Relaxed structures from a DFT study of Zn on Si's site in Si (Fd-3m)

They can include metastable forms, forms that only their symmetry keeps from distorting, and reference structures, such as a clean host or a free molecule. Many lattices were held, and may come from another functional.

A supercell with the defect (63 Si and 1 Zn atoms, charge -2), relaxed in r2SCAN:
64
Lattice="0 0 10.8796 0 -10.8796 0 10.8796 0 0" pbc="T T T"
Si 3.394 -7.487 0.647
Si 8.847 -2.034 0.647
Zn 0.681 -10.201 0.681
Si 6.121 -10.2 0.679
Si 8.847 -7.487 0.711
Si 0.681 -4.761 0.679
Si 6.121 -4.761 0.679
Si 3.395 -2.035 0.711
Si 10.212 -8.853 2.027
Si 4.742 -8.842 2.037
Si 2.036 -6.135 2.037
Si 7.475 -6.115 2.031
Si 4.763 -3.403 2.031
Si 10.202 -3.383 2.037
Si 2.026 -0.666 2.027
Si 7.495 -0.676 2.037
Si 3.394 -10.232 3.393
Si 8.847 -10.168 3.393
Si 0.649 -7.487 3.393
Si 6.119 -7.486 3.393
Si 3.395 -4.762 3.393
Si 8.846 -4.759 3.393
Si 0.713 -2.035 3.393
Si 6.122 -2.035 3.393
Si 2.036 -8.842 4.744
Si 10.202 -0.676 4.744
Si 7.475 -8.849 4.765
Si 4.755 -6.123 4.757
Si 10.209 -6.115 4.765
Si 2.029 -3.403 4.765
Si 7.483 -3.395 4.757
Si 4.763 -0.669 4.765
Si 0.681 -10.2 6.119
Si 6.121 -10.2 6.119
Si 3.395 -7.486 6.118
Si 8.846 -7.486 6.12
Si 0.681 -4.761 6.119
Si 6.121 -4.761 6.119
Si 3.395 -2.035 6.12
Si 8.846 -2.035 6.118
Si 4.763 -8.849 7.477
Si 10.202 -8.842 7.497
Si 2.029 -6.115 7.477
Si 7.483 -6.123 7.484
Si 4.755 -3.395 7.484
Si 10.209 -3.403 7.477
Si 2.036 -0.676 7.497
Si 7.475 -0.669 7.477
Si 3.394 -10.168 8.845
Si 8.847 -10.232 8.845
Si 0.713 -7.487 8.845
Si 6.122 -7.486 8.844
Si 3.395 -4.76 8.844
Si 8.846 -4.762 8.844
Si 0.649 -2.034 8.845
Si 6.12 -2.035 8.845
Si 2.024 -8.854 10.215
Si 7.495 -8.842 10.204
Si 4.763 -6.115 10.21
Si 10.202 -6.135 10.204
Si 2.036 -3.383 10.204
Si 7.475 -3.403 10.21
Si 4.743 -0.676 10.204
Si 10.213 -0.665 10.215

A supercell with the defect (215 Si and 1 Zn atoms, charge -2), relaxed in r2SCAN:
216
Lattice="0 0 16.3194 0 -16.3194 0 16.3194 0 0" pbc="T T T"
Si 3.398 -12.923 0.646
Si 14.283 -2.038 0.646
Zn 0.685 -15.644 0.675
Si 6.108 -15.639 0.68
Si 11.572 -15.64 0.679
Si 8.841 -12.922 0.679
Si 14.287 -12.927 0.71
Si 0.681 -10.212 0.679
Si 6.129 -10.192 0.677
Si 11.554 -10.194 0.683
Si 3.398 -7.479 0.68
Si 8.84 -7.48 0.681
Si 14.282 -7.481 0.68
Si 6.127 -4.767 0.685
Si 11.552 -4.769 0.677
Si 0.68 -4.748 0.681
Si 3.393 -2.033 0.715
Si 8.839 -2.038 0.68
Si 4.738 -14.282 2.037
Si 10.205 -14.282 2.038
Si 15.654 -14.294 2.025
Si 2.038 -11.581 2.036
Si 7.478 -11.561 2.04
Si 12.915 -11.555 2.028
Si 4.758 -8.841 2.04
Si 10.196 -8.836 2.039
Si 15.641 -8.845 2.038
Si 2.038 -6.115 2.039
Si 7.484 -6.124 2.039
Si 12.921 -6.118 2.04
Si 4.766 -3.406 2.03
Si 10.202 -3.398 2.04
Si 15.642 -3.378 2.037
Si 2.028 -0.668 2.034
Si 7.474 -0.678 2.039
Si 12.941 -0.678 2.036
Si 3.398 -15.673 3.397
Si 8.841 -15.64 3.397
Si 14.287 -15.609 3.392
Si 0.65 -12.927 3.392
Si 6.111 -12.928 3.391
Si 11.567 -12.921 3.398
Si 3.392 -10.209 3.391
Si 8.84 -10.202 3.399
Si 14.281 -10.207 3.398
Si 0.68 -7.481 3.397
Si 6.119 -7.481 3.399
Si 11.562 -7.481 3.399
Si 3.401 -4.756 3.4
Si 8.841 -4.759 3.399
Si 14.288 -4.751 3.392
Si 0.714 -2.038 3.397
Si 6.115 -2.041 3.4
Si 11.569 -2.032 3.391
Si 2.038 -14.283 4.738
Si 15.643 -0.678 4.738
Si 7.478 -14.279 4.758
Si 12.915 -14.292 4.764
Si 4.756 -11.563 4.756
Si 10.202 -11.563 4.757
Si 15.652 -11.555 4.764
Si 2.04 -8.842 4.758
Si 7.479 -8.841 4.759
Si 12.923 -8.842 4.757
Si 4.758 -6.119 4.758
Si 10.201 -6.119 4.759
Si 15.639 -6.118 4.758
Si 2.03 -3.408 4.769
Si 7.479 -3.398 4.758
Si 12.923 -3.396 4.757
Si 4.768 -0.67 4.769
Si 10.202 -0.68 4.758
Si 0.681 -15.641 6.108
Si 6.129 -15.642 6.128
Si 11.554 -15.636 6.125
Si 3.392 -12.928 6.11
Si 8.84 -12.921 6.117
Si 14.281 -12.921 6.113
Si 0.677 -10.194 6.125
Si 6.118 -10.203 6.117
Si 11.562 -10.202 6.117
Si 3.399 -7.481 6.118
Si 8.84 -7.48 6.118
Si 14.281 -7.481 6.117
Si 0.683 -4.769 6.128
Si 6.119 -4.759 6.119
Si 11.563 -4.758 6.117
Si 3.401 -2.041 6.116
Si 8.841 -2.04 6.118
Si 14.288 -2.032 6.111
Si 4.758 -14.279 7.478
Si 10.196 -14.281 7.483
Si 15.641 -14.282 7.474
Si 2.04 -11.561 7.477
Si 7.479 -11.561 7.478
Si 12.923 -11.563 7.477
Si 4.759 -8.841 7.479
Si 10.201 -8.841 7.478
Si 15.641 -8.836 7.483
Si 2.039 -6.124 7.485
Si 7.479 -6.119 7.479
Si 12.921 -6.119 7.478
Si 4.758 -3.398 7.48
Si 10.201 -3.399 7.479
Si 15.639 -3.398 7.478
Si 2.038 -0.678 7.476
Si 7.484 -0.679 7.485
Si 12.921 -0.68 7.477
Si 3.398 -15.639 8.84
Si 8.84 -15.639 8.839
Si 14.282 -15.64 8.839
Si 0.68 -12.922 8.839
Si 6.119 -12.92 8.839
Si 11.562 -12.921 8.839
Si 3.399 -10.201 8.839
Si 8.84 -10.201 8.839
Si 14.281 -10.202 8.839
Si 0.679 -7.48 8.839
Si 6.119 -7.479 8.84
Si 11.561 -7.48 8.839
Si 3.399 -4.758 8.842
Si 8.839 -4.759 8.84
Si 14.28 -4.759 8.839
Si 0.68 -2.038 8.84
Si 6.118 -2.039 8.842
Si 11.561 -2.04 8.839
Si 2.038 -14.28 10.205
Si 7.484 -14.28 10.196
Si 12.921 -14.279 10.202
Si 4.758 -11.561 10.201
Si 10.201 -11.561 10.2
Si 15.639 -11.561 10.202
Si 2.039 -8.834 10.195
Si 7.479 -8.84 10.2
Si 12.921 -8.841 10.2
Si 4.758 -6.117 10.202
Si 10.2 -6.119 10.2
Si 15.64 -6.124 10.196
Si 2.039 -3.397 10.204
Si 7.477 -3.398 10.202
Si 12.921 -3.398 10.201
Si 4.757 -0.679 10.204
Si 10.194 -0.679 10.196
Si 15.64 -0.678 10.205
Si 0.68 -15.639 11.571
Si 6.127 -15.635 11.553
Si 11.552 -15.642 11.551
Si 3.401 -12.919 11.564
Si 8.841 -12.92 11.56
Si 14.288 -12.928 11.568
Si 0.683 -10.192 11.551
Si 6.119 -10.2 11.561
Si 11.563 -10.203 11.562
Si 3.399 -7.478 11.562
Si 8.839 -7.479 11.561
Si 14.28 -7.481 11.56
Si 0.675 -4.767 11.553
Si 6.116 -4.756 11.564
Si 11.56 -4.759 11.561
Si 3.39 -2.029 11.571
Si 8.838 -2.039 11.562
Si 14.279 -2.041 11.564
Si 4.766 -14.289 12.914
Si 10.202 -14.279 12.921
Si 15.642 -14.282 12.942
Si 2.03 -11.55 12.912
Si 7.479 -11.561 12.922
Si 12.923 -11.563 12.923
Si 4.758 -8.839 12.922
Si 10.201 -8.841 12.92
Si 15.639 -8.841 12.921
Si 2.039 -6.115 12.923
Si 7.477 -6.117 12.921
Si 12.921 -6.119 12.922
Si 4.754 -3.394 12.926
Si 10.199 -3.398 12.922
Si 15.649 -3.406 12.914
Si 2.034 -0.674 12.945
Si 7.475 -0.679 12.923
Si 12.91 -0.67 12.912
Si 14.283 -15.673 14.282
Si 3.393 -15.604 14.287
Si 8.839 -15.639 14.281
Si 0.714 -12.923 14.282
Si 6.115 -12.919 14.279
Si 11.569 -12.928 14.287
Si 3.401 -10.203 14.279
Si 8.841 -10.201 14.28
Si 14.288 -10.209 14.287
Si 0.68 -7.479 14.281
Si 6.118 -7.478 14.281
Si 11.561 -7.481 14.28
Si 8.838 -4.758 14.281
Si 14.279 -4.756 14.279
Si 3.39 -4.748 14.29
Si 0.645 -2.033 14.287
Si 6.108 -2.03 14.29
Si 11.563 -2.041 14.279
Si 7.474 -14.28 15.641
Si 12.941 -14.283 15.642
Si 4.768 -11.55 15.65
Si 10.202 -11.561 15.639
Si 15.643 -11.581 15.642
Si 2.038 -8.843 15.641
Si 7.484 -8.834 15.64
Si 12.921 -8.842 15.639
Si 4.757 -6.115 15.641
Si 10.194 -6.124 15.64
Si 15.64 -6.114 15.642
Si 2.034 -3.375 15.645
Si 7.475 -3.397 15.641
Si 12.91 -3.408 15.65
Si 4.735 -0.674 15.645
Si 10.203 -0.678 15.641
Si 2.028 -14.285 15.651
Si 15.646 -0.668 15.652

A supercell with the defect (63 Si and 1 Zn atoms, charge -2), relaxed in HSE06 with r2SCAN's correction to the forces for the k-mesh:
64
Lattice="0 0 10.8634 0 -10.8634 0 10.8634 0 0" pbc="T T T"
Si 3.392 -7.474 0.645
Si 8.832 -2.034 0.645
Zn 0.679 -10.186 0.68
Si 6.112 -10.186 0.678
Si 8.831 -7.473 0.71
Si 0.68 -4.754 0.678
Si 6.112 -4.754 0.678
Si 3.393 -2.035 0.709
Si 4.735 -8.829 2.034
Si 10.187 -8.829 2.034
Si 2.032 -6.126 2.034
Si 7.462 -6.104 2.029
Si 4.757 -3.399 2.029
Si 10.187 -3.377 2.034
Si 2.031 -0.673 2.032
Si 7.484 -0.674 2.034
Si 3.392 -10.218 3.39
Si 8.831 -10.153 3.391
Si 0.648 -7.473 3.391
Si 6.11 -7.476 3.388
Si 3.39 -4.755 3.388
Si 8.833 -4.752 3.388
Si 0.712 -2.034 3.39
Si 6.113 -2.032 3.388
Si 2.032 -8.829 4.737
Si 4.748 -6.113 4.75
Si 10.187 -0.674 4.737
Si 7.461 -8.834 4.76
Si 10.192 -6.103 4.76
Si 2.026 -3.399 4.759
Si 7.471 -3.39 4.75
Si 4.757 -0.668 4.759
Si 0.68 -10.185 6.11
Si 6.112 -10.186 6.11
Si 3.39 -7.476 6.108
Si 8.833 -7.475 6.111
Si 0.681 -4.754 6.11
Si 6.112 -4.754 6.109
Si 3.39 -2.032 6.11
Si 8.834 -2.032 6.108
Si 4.757 -8.835 7.464
Si 10.187 -8.829 7.486
Si 2.027 -6.105 7.464
Si 7.471 -6.113 7.473
Si 4.748 -3.39 7.473
Si 10.193 -3.399 7.464
Si 2.033 -0.675 7.485
Si 7.463 -0.668 7.464
Si 3.392 -10.154 8.829
Si 8.832 -10.218 8.83
Si 0.712 -7.474 8.83
Si 6.113 -7.475 8.831
Si 3.39 -4.753 8.831
Si 8.833 -4.755 8.831
Si 0.649 -2.034 8.829
Si 6.111 -2.032 8.831
Si 2.029 -8.833 10.192
Si 7.484 -8.829 10.189
Si 4.757 -6.105 10.195
Si 10.187 -6.126 10.189
Si 2.033 -3.378 10.188
Si 7.462 -3.399 10.195
Si 4.736 -0.675 10.188
Si 10.19 -0.672 10.192

A supercell with the defect (63 Si and 1 Zn atoms, charge -2), relaxed in PBEsol with r2SCAN's correction to the forces for the k-mesh:
64
Lattice="0 0 10.8716 0 -10.8716 0 10.8716 0 0" pbc="T T T"
Si 3.391 -7.482 0.644
Si 8.841 -2.032 0.645
Zn 0.681 -10.194 0.68
Si 6.116 -10.193 0.678
Si 8.841 -7.482 0.712
Si 0.68 -4.757 0.678
Si 6.117 -4.758 0.679
Si 3.391 -2.032 0.712
Si 10.21 -8.851 2.02
Si 4.738 -8.836 2.035
Si 2.034 -6.132 2.036
Si 7.47 -6.111 2.03
Si 4.76 -3.401 2.03
Si 10.195 -3.379 2.036
Si 2.02 -0.661 2.022
Si 7.491 -0.675 2.036
Si 3.392 -10.227 3.39
Si 8.841 -10.159 3.389
Si 0.647 -7.482 3.389
Si 6.115 -7.482 3.39
Si 3.392 -4.759 3.39
Si 8.84 -4.756 3.39
Si 0.714 -2.033 3.39
Si 6.117 -2.033 3.39
Si 2.034 -8.836 4.739
Si 10.194 -0.675 4.739
Si 7.469 -8.842 4.761
Si 4.752 -6.118 4.753
Si 10.201 -6.11 4.761
Si 2.028 -3.401 4.762
Si 7.477 -3.393 4.753
Si 4.76 -0.669 4.762
Si 0.68 -10.193 6.114
Si 6.117 -10.192 6.114
Si 3.392 -7.481 6.113
Si 8.84 -7.481 6.115
Si 0.68 -4.758 6.114
Si 6.116 -4.757 6.114
Si 3.392 -2.033 6.116
Si 8.84 -2.033 6.113
Si 4.76 -8.842 7.471
Si 10.195 -8.835 7.493
Si 2.028 -6.11 7.471
Si 7.477 -6.118 7.479
Si 4.752 -3.392 7.479
Si 10.201 -3.401 7.471
Si 2.034 -0.675 7.493
Si 7.469 -0.669 7.471
Si 3.391 -10.159 8.84
Si 8.841 -10.226 8.839
Si 0.714 -7.482 8.839
Si 6.117 -7.481 8.838
Si 3.392 -4.755 8.839
Si 8.84 -4.758 8.838
Si 0.647 -2.032 8.84
Si 6.114 -2.033 8.839
Si 2.018 -8.851 10.212
Si 7.491 -8.835 10.196
Si 4.76 -6.11 10.202
Si 10.194 -6.132 10.196
Si 2.034 -3.378 10.197
Si 7.469 -3.401 10.202
Si 4.737 -0.675 10.197
Si 10.21 -0.66 10.212
